ZrSnPtSe6 (R3)

The starting structure is that of SnSe2 (P-3m1), with 1/3 of the Sn replaced by Zr and 1/3 of the Sn replaced by Pt in one ordered arrangement.

Method
rev-vdW-DF2: plane-wave DFT (VASP), gave the structure
HSE06@PBE: hybrid DFT (GPAW), at the rev-vdW-DF2 geometry
MS2: meta-GGA DFT (GPAW), at the rev-vdW-DF2 geometry

Computing times, on virtual CPUs of a shared server
Method | k-points | One run
rev-vdW-DF2 (VASP) | 5×5×5 | not given
MS2 (GPAW) | 5×5×5 | 6.1 min on 2 CPUs
HSE06@PBE (GPAW) | 3×3×3 | 2.9 min on 2 CPUs
One run is the wall time to compute the 9-atom cell from scratch, at fixed geometry with those k-points, plus any analysis of its bands, orbitals and charges, which differs between methods.

A machine-learned potential finds that this structure, once disturbed, distorts and gains at least 7 meV per atom. The HSE06@PBE k-mesh misses a band edge, which was reached by a step of 0.16 eV along the rev-vdW-DF2 bands. Spin-orbit coupling is left out of the properties listed below, though the crystal holds Pt.

Structure
The crystal is trigonal (R3). Its primitive cell in extended XYZ format, in Å:
9
Lattice="0 -3.7618 -6.0735 -3.2578 1.8809 -6.0735 3.2578 1.8809 -6.0735" pbc="T T T"
Se 0.983 -1.971 -7.618
Se -0.955 1.978 -10.599
Se -2.198 0.134 -7.618
Se -1.236 -1.816 -10.599
Se 1.215 1.837 -7.618
Se 2.19 -0.162 -10.599
Zr 0 0 -12.256
Sn 0 0 -5.969
Pt 0 0 -0.006

Zr has 6 Se at 2.69 to 2.75 Å; Sn has 6 Se at 2.72 to 2.75 Å; Pt has 6 Se at 2.55 to 2.56 Å.

Properties
Property | Method and value
Band gap (eV) | rev-vdW-DF2 gives 0.39, HSE06@PBE gives 1.14, MS2 gives 0.67
Formation energy (eV/atom) | rev-vdW-DF2 gives −0.616
Volume per atom (Å³) | rev-vdW-DF2 gives 24.81

In rev-vdW-DF2 the gap is indirect; the valence edge is mainly Se p; the conduction edge is mainly Zr d and Se p.